Relaxed structures: TaNb3C2N2

Biaxial strain was applied to TaNb3C2N2 in the (100) plane. Positive strain is tensile. Indices refer to the conventional cell of the ordered crystal (C2/m). The atoms and the rest of the lattice relaxed, so that the only stress is the imposed one.

TaNb3C2N2 (C2/m), +1.5% biaxial strain in the (100) plane, relaxed in PBE (GPAW):
{"group": "C2/m", "cell": {"a": 10.339, "b": 3.188, "c": 5.545, "beta": 101.07}, "sites": [["C", "4i", 0.1213, 0.5, 0.8741], ["N", "4i", 0.1271, 0, 0.3735], ["Nb", "2d", 0, 0.5, 0.5], ["Nb", "4i", 0.2455, 0, 0.7659], ["Ta", "2a", 0, 0, 0]]}

TaNb3C2N2 (C2/m), +3% biaxial strain in the (100) plane, relaxed in PBE (GPAW):
{"group": "C2/m", "cell": {"a": 10.222, "b": 3.235, "c": 5.627, "beta": 101.27}, "sites": [["C", "4i", 0.1212, 0.5, 0.8741], ["N", "4i", 0.127, 0, 0.3735], ["Nb", "2d", 0, 0.5, 0.5], ["Nb", "4i", 0.2456, 0, 0.7665], ["Ta", "2a", 0, 0, 0]]}

TaNb3C2N2 (C2/m), +4.5% biaxial strain in the (100) plane, relaxed in PBE (GPAW):
{"group": "C2/m", "cell": {"a": 10.113, "b": 3.282, "c": 5.709, "beta": 101.5}, "sites": [["C", "4i", 0.1212, 0.5, 0.8742], ["N", "4i", 0.1269, 0, 0.3736], ["Nb", "2d", 0, 0.5, 0.5], ["Nb", "4i", 0.2454, 0, 0.767], ["Ta", "2a", 0, 0, 0]]}

TaNb3C2N2 (C2/m), +4.5% biaxial strain in the (100) plane, other dimensions held, relaxed in PBE (GPAW):
{"group": "C2/m", "cell": {"a": 10.476, "b": 3.282, "c": 5.709, "beta": 101.25}, "sites": [["C", "4i", 0.1209, 0.5, 0.8744], ["N", "4i", 0.1262, 0, 0.3723], ["Nb", "2d", 0, 0.5, 0.5], ["Nb", "4i", 0.2447, 0, 0.7695], ["Ta", "2a", 0, 0, 0]]}
